Computed properties of La3Pt4ZnCd3 (Cm)

This crystal was derived from La3Pt4Zn4 (Immm) by replacing 75% of the Zn by Cd in an ordered pattern.

The geometry is from r2SCAN (VASP, 450 eV cutoff) under symmetry constraints. Single-point runs followed with GAM (VASP). Values from PBEsol (Quantum ESPRESSO) and the machine-learned potential PET-OMAD-S follow a separate relaxation.

Computing times, on virtual CPUs of a shared AMD EPYC server
Method | k-points | One run
r2SCAN (VASP) | 8×8×8 | not given
PBEsol (Quantum ESPRESSO) | 8×8×8 | 19 min on 16 CPUs
GAM (VASP) | 8×8×8 | not given
PET-OMAD-S | n/a | under 1 s on 1 CPU
One run is the wall time to compute the 11-atom cell from scratch, at fixed geometry with those k-points, plus any analysis of its bands, orbitals and charges, which differs between methods.

GAM is a nonseparable gradient functional of the Minnesota family, made for molecules, including those with transition metals. The density of states is a broadened average over interpolated bands, and can be 20% or more from the value at the Fermi level itself.

Property | r2SCAN | PBEsol | PET-OMAD-S | GAM
Formation energy (eV/atom) | −0.889 | −0.753 | −0.777 | n/a
Volume per atom (Å³) | 22.48 | 21.70 | 21.93 | n/a
Bulk modulus (GPa) | n/a | n/a | 90 | n/a
Density of states within 0.4 eV of E_F (states/eV per atom) | 0.52 | 0.54 | n/a | 0.66

It has no band gap in r2SCAN, and the states at the Fermi level are mainly La d, Pt p and Pt d.

At 0 K, PET-OMAD-S finds no imaginary vibration in a supercell of 22 atoms. Its r2SCAN energy of mixing from La3Pt4Zn4 and La3Pt4Cd4 in the Immm structure is +4 meV/atom.

The crystal is monoclinic (Cm). Its primitive cell in extended XYZ format, in Å:
11
Lattice="-4.1663 0 0 0 7.9567 -0.0452 2.0831 -3.9356 -7.4375" pbc="T T T"
Cd -2.083 6.452 -2.621
Cd 0 -2.363 -4.832
Cd 0 2.501 -4.938
Zn -2.083 1.545 -2.599
La 0 0.016 -0.057
La 0 3.866 -1.836
La -2.083 0.078 -5.638
Pt -2.083 5.462 -0.051
Pt -2.083 2.327 -0.083
Pt -2.083 3.972 -4.019
Pt 0 0.185 -3.302